Relaxed structures: CrIr3

Shear strain was applied to CrIr3 between [110] and [001]. The strain is the decrease of the right angle between them, in hundredths of a radian. Only the atoms relaxed in the strained cells.

CrIr3 (Pm-3m), spin-polarized, relaxed in PBEsol (GPAW):
{"group": "Pm-3m", "cell": {"a": 3.775}, "sites": [["Cr", "1a", 0, 0, 0], ["Ir", "3c", 0, 0.5, 0.5]]}

CrIr3 (Pm-3m), spin-polarized, relaxed in AM05 (VASP):
{"group": "Pm-3m", "cell": {"a": 3.768}, "sites": [["Cr", "1a", 0, 0, 0], ["Ir", "3c", 0, 0.5, 0.5]]}

CrIr3 (Pm-3m), spin-polarized, relaxed in OFR2 (VASP):
{"group": "Pm-3m", "cell": {"a": 3.787}, "sites": [["Cr", "1a", 0, 0, 0], ["Ir", "3c", 0, 0.5, 0.5]]}

CrIr3 (Pm-3m), +0.75% shear strain between [110] and [001], spin-polarized, relaxed in PBEsol (GPAW):
{"group": "C2/m", "cell": {"a": 5.339, "b": 5.339, "c": 3.776, "beta": 90.43}, "sites": [["Cr", "2a", 0, 0, 0], ["Ir", "2b", 0, 0.5, 0], ["Ir", "4f", 0.25, 0.25, 0.5]]}

CrIr3 (Pm-3m), +1.5% shear strain between [110] and [001], spin-polarized, relaxed in PBEsol (GPAW):
{"group": "C2/m", "cell": {"a": 5.339, "b": 5.339, "c": 3.776, "beta": 90.86}, "sites": [["Cr", "2a", 0, 0, 0], ["Ir", "2b", 0, 0.5, 0], ["Ir", "4f", 0.25, 0.25, 0.5]]}

CrIr3 (Pm-3m), +1.5% shear strain between [110] and [001], spin-polarized, relaxed in OFR2 (VASP):
{"group": "C2/m", "cell": {"a": 5.356, "b": 5.356, "c": 3.787, "beta": 90.86}, "sites": [["Cr", "2a", 0, 0, 0], ["Ir", "2b", 0, 0.5, 0], ["Ir", "4f", 0.25, 0.25, 0.5]]}

CrIr3 (Pm-3m), +1.5% shear strain between [110] and [001], spin-polarized, relaxed in r2SCAN (VASP):
{"group": "C2/m", "cell": {"a": 5.392, "b": 5.392, "c": 3.813, "beta": 90.86}, "sites": [["Cr", "2a", 0, 0, 0], ["Ir", "2b", 0, 0.5, 0], ["Ir", "4f", 0.25, 0.25, 0.5]]}

CrIr3 (Pm-3m), +2.25% shear strain between [110] and [001], spin-polarized, relaxed in PBEsol (GPAW):
{"group": "C2/m", "cell": {"a": 5.34, "b": 5.339, "c": 3.776, "beta": 91.29}, "sites": [["Cr", "2a", 0, 0, 0], ["Ir", "2b", 0, 0.5, 0], ["Ir", "4f", 0.25, 0.25, 0.5]]}

CrIr3 (Pm-3m), +2.25% shear strain between [110] and [001], spin-polarized, relaxed in AM05 (VASP):
{"group": "C2/m", "cell": {"a": 5.329, "b": 5.329, "c": 3.768, "beta": 91.29}, "sites": [["Cr", "2a", 0, 0, 0], ["Ir", "2b", 0, 0.5, 0], ["Ir", "4f", 0.25, 0.25, 0.5]]}

CrIr3 (Pm-3m), +2.25% shear strain between [110] and [001], spin-polarized, relaxed in OFR2 (VASP):
{"group": "C2/m", "cell": {"a": 5.356, "b": 5.356, "c": 3.787, "beta": 91.29}, "sites": [["Cr", "2a", 0, 0, 0], ["Ir", "2b", 0, 0.5, 0], ["Ir", "4f", 0.25, 0.25, 0.5]]}

CrIr3 (Pm-3m), +2.25% shear strain between [110] and [001], spin-polarized, relaxed in r2SCAN (VASP):
{"group": "C2/m", "cell": {"a": 5.392, "b": 5.392, "c": 3.813, "beta": 91.29}, "sites": [["Cr", "2a", 0, 0, 0], ["Ir", "2b", 0, 0.5, 0], ["Ir", "4f", 0.25, 0.25, 0.5]]}
